Relaxed structures: EuAg2Si2

Biaxial strain was applied to EuAg2Si2 in the (110) plane. Positive strain is tensile. The atoms and the rest of the lattice relaxed, so that the only stress is the imposed one.

EuAg2Si2 (I4/mmm), spin-polarized, relaxed in PBEsol (VASP):
{"group": "I4/mmm", "cell": {"a": 4.209, "c": 10.509}, "sites": [["Ag", "4d", 0, 0.5, 0.25], ["Eu", "2a", 0, 0, 0], ["Si", "4e", 0, 0, 0.3903]]}

EuAg2Si2 (I4/mmm), -1.6% biaxial strain in the (110) plane, spin-polarized, relaxed in PBEsol (VASP):
{"group": "Fmmm", "cell": {"a": 5.856, "b": 6.046, "c": 10.34}, "sites": [["Ag", "8f", 0.25, 0.25, 0.25], ["Eu", "4a", 0, 0, 0], ["Si", "8i", 0, 0, 0.3894]]}

EuAg2Si2 (I4/mmm), -0.8% biaxial strain in the (110) plane, spin-polarized, relaxed in PBEsol (VASP):
{"group": "Fmmm", "cell": {"a": 5.904, "b": 5.998, "c": 10.424}, "sites": [["Ag", "8f", 0.25, 0.25, 0.25], ["Eu", "4a", 0, 0, 0], ["Si", "8i", 0, 0, 0.3899]]}

EuAg2Si2 (I4/mmm), +0.8% biaxial strain in the (110) plane, spin-polarized, relaxed in PBEsol (VASP):
{"group": "Fmmm", "cell": {"a": 5.91, "b": 5.999, "c": 10.592}, "sites": [["Ag", "8f", 0.25, 0.25, 0.25], ["Eu", "4a", 0, 0, 0], ["Si", "8i", 0, 0, 0.3907]]}

EuAg2Si2 (I4/mmm), +1.6% biaxial strain in the (110) plane, spin-polarized, relaxed in PBEsol (VASP):
{"group": "Fmmm", "cell": {"a": 5.876, "b": 6.047, "c": 10.676}, "sites": [["Ag", "8f", 0.25, 0.25, 0.25], ["Eu", "4a", 0, 0, 0], ["Si", "8i", 0, 0, 0.391]]}

EuAg2Si2 (I4/mmm), +1.6% biaxial strain in the (110) plane, other dimensions held, spin-polarized, relaxed in PBEsol (VASP):
{"group": "Fmmm", "cell": {"a": 5.952, "b": 6.047, "c": 10.676}, "sites": [["Ag", "8f", 0.25, 0.25, 0.25], ["Eu", "4a", 0, 0, 0], ["Si", "8i", 0, 0, 0.3907]]}
